Relaxed structures: Ta3Al5

The amount of Sn in Ta3Al5 was varied, by putting it in place of one Al atom (site 1 of 4) in cells of 32, 16 and 8 atoms. In each cell the atoms and the lattice relaxed.

Sn substituting for Al (site 1 of 4) in Ta3Al5 (Pmmm), 5% Sn, relaxed in PBE (VASP):
{"group": "Fmmm", "cell": {"a": 8.203, "b": 15.503, "c": 16.704}, "sites": [["Al", "4b", 0, 0, 0.5], ["Al", "8c", 0, 0.25, 0.25], ["Al", "8h", 0, 0.2483, 0], ["Al", "8i", 0, 0, 0.2463], ["Al", "16k", 0.25, 0.1253, 0.25], ["Al", "16m", 0, 0.1264, 0.3794], ["Al", "16m", 0, 0.1268, 0.1239], ["Sn", "4a", 0, 0, 0], ["Ta", "16j", 0.25, 0.25, 0.1337], ["Ta", "16n", 0.2416, 0, 0.3652], ["Ta", "16o", 0.2462, 0.1281, 0.5]]}

Sn substituting for Al (site 1 of 4) in Ta3Al5 (Pmmm), 10% Sn, relaxed in PBE (VASP):
{"group": "Fmmm", "cell": {"a": 7.772, "b": 8.271, "c": 16.733}, "sites": [["Al", "4b", 0, 0, 0.5], ["Al", "8f", 0.25, 0.25, 0.25], ["Al", "8i", 0, 0, 0.2479], ["Al", "16n", 0.2452, 0, 0.3759], ["Sn", "4a", 0, 0, 0], ["Ta", "8e", 0.25, 0.25, 0], ["Ta", "16m", 0, 0.2469, 0.365]]}

Sn substituting for Al (site 1 of 4) in Ta3Al5 (Pmmm), 20% Sn, relaxed in PBE (VASP):
8
Lattice="0 3.88 0 4.2026 0 0 0 0 -8.4415" pbc="T T T"
Al 0 1.94 -6.274
Ta 2.101 0 -6.144
Al 0 0 -4.221
Al 2.101 1.94 -4.221
Ta 2.101 0 -2.297
Al 0 1.94 -2.168
Sn 0 0 0
Ta 2.101 1.94 0
